Crystal record: V9Ni2P4 (P4/mbm)

The starting structure is that of Zr9Ni2P4 (P4/mbm), with Zr replaced by V.

VASP relaxed the atoms and the lattice in PBE, with PBE PAW potentials (P, V_pv, Ni_pv), a 520 eV cutoff, Gaussian smearing of 0.1 eV and 3×3×8 k-points along the computed cell's own vectors. The spins are collinear and spin–orbit coupling is left out, so no moment has an orbital part. An atom's moment is the part within a sphere round it, so the atoms' moments needn't add up to the cell's.

Computing times, on virtual CPUs of a shared server
Method | k-points | Work | Runs | Total CPU time
PBE (VASP) | 3×3×8 | 1 cell of 30 atoms, relaxed | 2 | 3.1 h
A total includes any relaxation, mostly from another method's geometry, and further runs for band edges, spin states, other properties or references, whose cells and meshes can differ.

The PBE formation energy is against the pure elements, each relaxed by the same method, and has no fitted corrections. In a test on known compounds, such values lay typically 0.05 eV per atom from measured enthalpies, and over 0.18 in one case of ten. It doesn't show whether the crystal is stable against other compounds.

Net spin moment of the 30-atom cell: PBE gives 0.00 μB
Formation energy: PBE gives −0.611 eV/atom
Volume: PBE gives 12.66 Å³ per atom

In PBE the state given has no atom with a moment of 0.1 μB or more, and no gap or one of under 0.1 eV. Its spins started with sizes of 2.5 μB on V and 1.5 μB on Ni. The crystal was relaxed from a start with parallel spins. No antiparallel start was tried, and one might keep its moments. The relaxation kept the symmetry of the atoms and their starting spins. Any distortions of under 0.02 Å were then averaged out.

The crystal is tetragonal (P4/mbm). Its 30-atom cell in extended XYZ format, in Å:
30
Lattice="10.8623 0 0 0 10.8623 0 0 0 3.2195" pbc="T T T"
P 2.466 0.521 0
P 0.521 8.396 0
P 10.341 2.466 0
P 8.396 10.341 0
P 2.965 5.952 0
P 7.897 4.91 0
P 5.952 7.897 0
P 4.91 2.965 0
V 0 0 0
V 5.431 5.431 0
V 1.088 1.922 1.61
V 1.922 9.775 1.61
V 8.94 1.088 1.61
V 9.775 8.94 1.61
V 4.343 7.353 1.61
V 6.519 3.509 1.61
V 7.353 6.519 1.61
V 3.509 4.343 1.61
V 1.084 4.348 0
V 4.348 9.779 0
V 6.515 1.084 0
V 9.779 6.515 0
V 4.329 1.102 1.61
V 1.102 6.534 1.61
V 9.76 4.329 1.61
V 6.534 9.76 1.61
Ni 2.835 2.596 0
Ni 2.596 8.027 0
Ni 8.266 2.835 0
Ni 8.027 8.266 0

Spin moments in μB, in the same order of atoms:
PBE: 0.00 0.00 0.00 0.00 0.00 0.00 0.00 0.00 0.00 0.00 0.00 0.00 0.00 0.00 0.00 0.00 0.00 0.00 0.00 0.00 0.00 0.00 0.00 0.00 0.00 0.00 0.00 0.00 0.00 0.00